Orthorhombic RbAg3I6 from first principles

This crystal was built from RbAg3Cl6 (Cmmm) by replacing Cl by I.

Structure relaxed by r2SCAN in the program VASP. Also run on that structure: the hybrid HSE06 (VASP). Relaxed separately: PBEsol (GPAW) and the machine-learned potential PET-MAD-S 1.6.

Computing times, on virtual CPUs of a shared Intel Xeon server
Method | k-points | One run
r2SCAN (VASP) | 5×5×9 | not given
r2SCAN (GPAW) | 5×5×9 | 4.5 min on 8 CPUs
PBEsol (GPAW) | 5×5×9 | 2.6 min on 8 CPUs
OFR2 (VASP) | 5×5×9 | not given
HSE06 (VASP) | 6×6×8 | not given
PET-MAD-S 1.6 | n/a | under 1 s on 1 CPU
One run is the wall time to compute the 10-atom cell from scratch, at fixed geometry with those k-points, plus any analysis of its bands, orbitals and charges, which differs between methods. HSE06 (VASP) takes its exact exchange from every second k-point along each axis.

A machine-learned potential finds that this structure, once disturbed, distorts and gains at least 24 meV per atom. The formation energy's elemental references include the I2 molecule. HSE06 tends to make a metal's bands too wide and its moments too large, so a GGA is often nearer to measurement. The density of states is a broadened average over interpolated bands, and can be 20% or more from the value at the Fermi level itself.

The crystal is orthorhombic (Cmmm). Its primitive cell in POSCAR format:
RbAg3I6
1.0
5.2299 -7.7931 0
5.2299 7.7931 0
0 0 4.6529
I Rb Ag
6 1 3
Direct
0.8189 0.1811 0.5
0.1811 0.8189 0.5
0.8134 0.5657 0
0.1866 0.4343 0
0.5657 0.8134 0
0.4343 0.1866 0
0 0 0
0.5 0.5 0
0 0.5 0.5
0.5 0 0.5

Property | Method and value
Formation energy (eV/atom) | r2SCAN gives −0.616, PBEsol gives −0.560, PET-MAD-S 1.6 gives −0.625
Volume per atom (Å³) | r2SCAN gives 37.93, PBEsol gives 35.89, PET-MAD-S 1.6 gives 38.06
Density of states at E_F (states/eV per atom) | r2SCAN gives 0.37, HSE06 gives 0.24, PBEsol gives 0.40

It has no band gap in r2SCAN, and the states at the Fermi level are mainly I p and Ag d. It has none in HSE06 either.

At 0 K, PET-MAD-S 1.6 finds it unstable, with imaginary vibration at the zone centre (down to 25i cm⁻¹).